Relaxed structures: InAl3N4

One point defect at a time was put into InAl3N4: N vacancy (site 3 of 4); Al-on-In antisite. The perfect cell has 32 atoms. Its lattice was held, and the atoms relaxed.

A neutral N vacancy (site 3 of 4) in InAl3N4 (Pm), 32-atom cell, relaxed in PBE (VASP):
31
Lattice="-5.2182 0 5.6173 5.2482 0 5.6451 -5.2332 6.4419 -0.0139" pbc="T T T"
N -4.485 4.847 0.643
In 0.045 0 1.843
N -2.2 3.221 1.871
Al -2.411 0 3.751
Al 2.62 0 3.78
Al -2.628 3.217 3.766
N 0.695 0 3.892
N 0.697 3.137 3.9
N -4.537 3.305 3.886
Al -5.287 1.752 4.633
Al -0.054 4.69 4.647
N -1.918 1.609 4.665
Al 0.04 1.559 4.737
N -7.151 4.833 4.651
N -1.967 4.817 4.687
Al -5.193 4.883 4.723
N -4.47 1.595 6.274
N -4.522 4.906 6.449
N 0.711 1.536 6.463
Al -2.595 1.592 6.512
Al 2.576 1.61 6.548
Al -2.657 4.832 6.534
Al -7.829 4.85 6.498
N -2.168 0 7.516
N 3.099 0 7.514
In -5.226 3.209 7.48
N -2.185 3.221 7.502
In 0.007 3.233 7.494
In 0.108 0 7.907
Al -2.613 3.225 9.398
N -1.952 1.625 10.318

A neutral Al-on-In antisite in InAl3N4 (Pm), 32-atom cell, relaxed in PBE (VASP):
32
Lattice="-5.2182 0 5.6173 5.2482 0 5.6451 -5.2332 6.4419 -0.0139" pbc="T T T"
N -4.59 4.973 0.858
Al 0.004 0 1.871
N -2.195 3.233 1.88
N 0.615 0 3.718
Al -2.552 0 3.769
Al 2.583 0 3.765
Al -2.613 3.224 3.794
N -4.542 3.197 3.924
N 0.691 3.245 3.938
Al -5.209 1.576 4.713
N -1.939 1.616 4.7
Al 0.018 1.601 4.666
N -7.172 4.826 4.686
Al -5.215 4.841 4.652
N -1.935 4.849 4.664
Al 0.025 4.866 4.727
N 0.782 1.596 6.374
N -4.451 4.846 6.36
N -4.575 1.469 6.49
Al -2.666 1.59 6.536
Al 2.665 1.592 6.539
Al -2.568 4.85 6.525
Al -7.899 4.852 6.522
N -2.154 0 7.507
In 0.008 0 7.527
N 3.282 0 7.527
In -5.215 3.222 7.508
N -2.18 3.209 7.512
In 0.018 3.22 7.522
Al -2.598 3.218 9.425
N 0.76 0 9.533
N -1.919 1.593 10.296
